Relaxed structures: SrMgSn

Films of SrMgSn with (010) faces were cut to different thicknesses. Each has the bulk's composition, and bare surfaces. The in-plane lattice was held at the bulk's, and all atoms relaxed.

SrMgSn (Pnma), relaxed in r2SCAN (VASP):
{"group": "Pnma", "cell": {"a": 8.203, "b": 4.898, "c": 8.823}, "sites": [["Mg", "4c", 0.1484, 0.25, 0.4312], ["Sn", "4c", 0.2203, 0.75, 0.606], ["Sr", "4c", 0.0105, 0.25, 0.8097]]}

SrMgSn (Pnma), relaxed in mBEEF (VASP):
{"group": "Pnma", "cell": {"a": 8.198, "b": 4.913, "c": 8.812}, "sites": [["Mg", "4c", 0.1505, 0.25, 0.4297], ["Sn", "4c", 0.2184, 0.75, 0.6049], ["Sr", "4c", 0.0101, 0.25, 0.8093]]}

The (010) surface of SrMgSn (Pnma), 4.9 Å film, relaxed in r2SCAN (VASP):
12
Lattice="8.8221 0 0 0 8.2039 0 0 0 15.4369" pbc="T T F"
Mg 7.839 2.985 6.521
Sr 2.756 4.008 6.48
Mg 5.394 7.087 6.521
Sr 1.655 8.11 6.48
Sn 5.189 1.783 6.719
Sn 8.044 5.884 6.719
Sn 0.778 2.319 8.718
Sn 3.633 6.421 8.718
Mg 3.428 1.116 8.916
Mg 0.983 5.218 8.916
Sr 7.167 0.094 8.957
Sr 6.066 4.196 8.957

The (010) surface of SrMgSn (Pnma), 4.9 Å film, relaxed in PBEsol (GPAW):
12
Lattice="8.732 0 0 0 8.099 0 0 0 15.4369" pbc="T T F"
Mg 7.696 2.862 6.425
Mg 5.402 6.911 6.425
Sr 2.641 4.005 6.518
Sr 1.725 8.054 6.518
Sn 5.022 1.726 6.695
Sn 8.076 5.776 6.695
Sn 0.656 2.323 8.742
Sn 3.71 6.373 8.742
Sr 7.007 0.045 8.919
Sr 6.09 4.094 8.919
Mg 3.33 1.188 9.012
Mg 1.036 5.237 9.012

The (010) surface of SrMgSn (Pnma), 4.9 Å film, relaxed in mBEEF (VASP):
12
Lattice="8.812 0 0 0 8.1979 0 0 0 15.4369" pbc="T T F"
Mg 7.824 2.953 6.492
Sr 2.718 4.022 6.49
Mg 5.394 7.052 6.492
Sr 1.688 8.121 6.49
Sn 5.153 1.765 6.709
Sn 8.066 5.864 6.709
Sn 0.747 2.334 8.728
Sn 3.66 6.433 8.728
Sr 7.125 0.077 8.947
Mg 3.418 1.146 8.945
Sr 6.094 4.176 8.947
Mg 0.988 5.245 8.945

The (010) surface of SrMgSn (Pnma), 7.3 Å film, relaxed in r2SCAN (VASP):
18
Lattice="8.8221 0 0 0 8.2039 0 0 0 17.8737" pbc="T T F"
Sn 5.042 1.693 6.331
Mg 7.67 2.962 6.349
Sn 8.191 5.795 6.331
Mg 5.564 7.064 6.349
Sr 2.545 4.01 6.548
Sr 1.866 8.111 6.548
Sr 7.175 0.097 8.937
Mg 3.848 1.264 8.937
Sn 0.793 2.314 8.937
Sr 6.058 4.199 8.937
Mg 0.563 5.366 8.937
Sn 3.618 6.416 8.937
Sr 2.545 4.01 11.326
Sr 1.866 8.111 11.326
Sn 5.042 1.693 11.542
Mg 7.67 2.962 11.525
Sn 8.191 5.795 11.542
Mg 5.564 7.064 11.525

The (010) surface of SrMgSn (Pnma), 7.3 Å film, relaxed in PBEsol (GPAW):
18
Lattice="8.732 0 0 0 8.099 0 0 0 17.8737" pbc="T T F"
Sn 4.977 1.667 6.333
Sn 8.121 5.716 6.333
Mg 7.638 2.865 6.379
Mg 5.459 6.914 6.379
Sr 2.517 3.979 6.539
Sr 1.849 8.029 6.539
Sr 7.072 0.092 8.937
Mg 3.772 1.319 8.937
Sn 0.767 2.303 8.937
Sr 6.026 4.142 8.937
Mg 0.594 5.369 8.937
Sn 3.599 6.353 8.937
Sr 2.517 3.979 11.334
Sr 1.849 8.029 11.334
Sn 4.977 1.667 11.541
Mg 7.638 2.865 11.495
Sn 8.121 5.716 11.541
Mg 5.459 6.914 11.495

The (010) surface of SrMgSn (Pnma), 7.3 Å film, relaxed in mBEEF (VASP):
18
Lattice="8.812 0 0 0 8.1979 0 0 0 17.8737" pbc="T T F"
Sn 5.044 1.675 6.326
Sn 8.174 5.774 6.326
Mg 7.691 2.931 6.371
Mg 5.527 7.03 6.371
Sr 2.542 4.012 6.525
Sr 1.864 8.111 6.525
Sr 7.171 0.115 8.937
Mg 3.834 1.29 8.937
Sn 0.807 2.347 8.937
Sr 6.047 4.214 8.937
Mg 0.572 5.389 8.937
Sn 3.599 6.446 8.937
Sr 2.542 4.012 11.349
Sr 1.864 8.111 11.349
Sn 5.044 1.675 11.548
Mg 7.691 2.931 11.503
Sn 8.174 5.774 11.548
Mg 5.527 7.03 11.503

The (010) surface of SrMgSn (Pnma), 9.7 Å film, relaxed in r2SCAN (VASP):
24
Lattice="8.8221 0 0 0 8.2039 0 0 0 20.3106" pbc="T T F"
Sn 5.093 1.788 6.471
Mg 7.738 3.048 6.452
Sn 8.14 5.89 6.471
Mg 5.495 7.15 6.452
Sr 2.592 4.093 6.557
Sr 1.819 8.195 6.557
Sn 0.876 2.311 8.816
Sn 3.535 6.413 8.816
Sr 7.187 0.117 8.975
Mg 3.809 1.228 8.997
Sr 6.046 4.219 8.975
Mg 0.602 5.33 8.997
Mg 8.22 2.874 11.314
Sr 2.776 3.985 11.336
Mg 5.013 6.976 11.314
Sr 1.635 8.087 11.336
Sn 5.287 1.791 11.494
Sn 7.946 5.893 11.494
Sr 7.003 0.009 13.754
Sn 0.682 2.314 13.839
Sr 6.231 4.111 13.754
Sn 3.729 6.416 13.839
Mg 3.327 1.054 13.859
Mg 1.084 5.156 13.859

The (010) surface of SrMgSn (Pnma), 9.7 Å film, relaxed in PBEsol (GPAW):
24
Lattice="8.732 0 0 0 8.099 0 0 0 20.3106" pbc="T T F"
Mg 7.689 2.952 6.449
Mg 5.409 7.001 6.449
Sn 5.02 1.758 6.472
Sn 8.078 5.808 6.472
Sr 1.818 0.001 6.558
Sr 2.548 4.05 6.558
Sn 0.863 2.283 8.824
Sn 3.503 6.332 8.824
Sr 7.098 0.099 8.956
Mg 3.747 1.254 9.01
Sr 6 4.148 8.956
Mg 0.619 5.304 9.01
Mg 8.113 2.795 11.301
Mg 4.985 6.845 11.301
Sr 2.732 3.951 11.355
Sr 1.634 8 11.355
Sn 5.229 1.767 11.486
Sn 7.869 5.816 11.486
Sn 0.654 2.291 13.839
Sr 6.184 4.049 13.752
Sn 3.712 6.341 13.839
Sr 6.914 8.098 13.752
Mg 3.323 1.098 13.861
Mg 1.043 5.147 13.861

The (010) surface of SrMgSn (Pnma), 9.7 Å film, relaxed in mBEEF (VASP):
24
Lattice="8.812 0 0 0 8.1979 0 0 0 20.3106" pbc="T T F"
Sn 5.059 1.771 6.448
Mg 7.723 3.025 6.431
Sn 8.159 5.87 6.448
Mg 5.495 7.124 6.431
Sr 1.837 0 6.547
Sr 2.569 4.099 6.547
Sn 0.843 2.332 8.798
Sn 3.563 6.431 8.798
Sr 7.17 0.109 8.968
Mg 3.782 1.254 9
Sr 6.048 4.208 8.968
Mg 0.624 5.352 9
Mg 8.188 2.845 11.31
Sr 2.764 3.99 11.342
Mg 5.03 6.944 11.31
Sr 1.642 8.089 11.342
Sn 5.249 1.767 11.513
Sn 7.969 5.866 11.513
Sr 6.975 0 13.764
Sr 6.243 4.099 13.764
Mg 3.317 1.074 13.879
Sn 0.653 2.328 13.863
Mg 1.089 5.172 13.879
Sn 3.753 6.427 13.863
